Computed properties of Ti6AgGa (P-6m2)

This crystal was built from Ti6AgSn (P-6m2) by replacing Sn by Ga.

Structure relaxed by r2SCAN in our DFT code. Also run on that structure: the hybrid HSE06 (our DFT code). Relaxed separately: PBEsol (our DFT code) and the machine-learned potential PET-OMat-S.

Computing times, on virtual CPUs of a shared AMD EPYC server
Method | k-points | One run
r2SCAN (our DFT code) | 8×8×8 | 70 s on 1 CPU
PBEsol (our DFT code) | 8×8×8 | 44 s on 1 CPU
MS1 (VASP) | 8×8×8 | not given
r2SCAN+SOC (our DFT code) | 8×8×8 | 1.9 min on 2 CPUs
HSE06 (our DFT code) | 7×7×7 | 2 min on 8 CPUs
HISS (our DFT code) | 7×7×7 | 2.7 min on 8 CPUs
PET-OMat-S | n/a | under 1 s on 1 CPU
One run is the wall time to compute the 8-atom cell from scratch, at fixed geometry with those k-points, plus any analysis of its bands, orbitals and charges, which differs between methods.

HSE06 tends to make a metal's bands too wide and its moments too large, so a GGA is often nearer to measurement. The density of states is a broadened average over interpolated bands, and can be 20% or more from the value at the Fermi level itself. A review of the runs doubts the density of states from HISS (our DFT code), as the run may have ended in a false, metastable or unconverged electronic or spin state. A review of the runs doubts the density of states, as the average over energy may be far from the value at the Fermi level itself, and can even change the other way.

Property | Method and value
Formation energy (eV/atom) | r2SCAN gives −0.107, PBEsol gives −0.135, PET-OMat-S gives −0.111
Volume per atom (Å³) | r2SCAN gives 16.61, PBEsol gives 16.14, PET-OMat-S gives 16.82
Bulk modulus (GPa) | PBEsol gives 126, PET-OMat-S gives 109
Density of states at E_F (states/eV per atom) | r2SCAN gives 1.43, HSE06 gives 1.06, PBEsol gives 1.46
Shear modulus (GPa) | PBEsol gives 44, PET-OMat-S gives 50
Debye temperature from elasticity (K) | PBEsol gives 359, PET-OMat-S gives 384
Highest phonon at Γ (cm⁻¹) | PBEsol gives 281, PET-OMat-S gives 255

It has no band gap in r2SCAN, and the states at the Fermi level are mainly Ti d. It has none in HSE06 or HISS either.

At 0 K, r2SCAN finds no imaginary vibration in a supercell of 96 atoms.

data_Ti6AgGa
_symmetry_space_group_name_H-M 'P-6m2'
_symmetry_Int_Tables_number 187
_cell_length_a 5.708
_cell_length_b 5.708
_cell_length_c 4.71
_cell_angle_alpha 90
_cell_angle_beta 90
_cell_angle_gamma 120
loop_
_atom_site_label
_atom_site_fract_x
_atom_site_fract_y
_atom_site_fract_z
Ti1 0.1612 0.3224 0
Ti2 0.5007 0.0015 0.5
Ag1 0.6667 0.3333 0
Ga1 0 0 0.5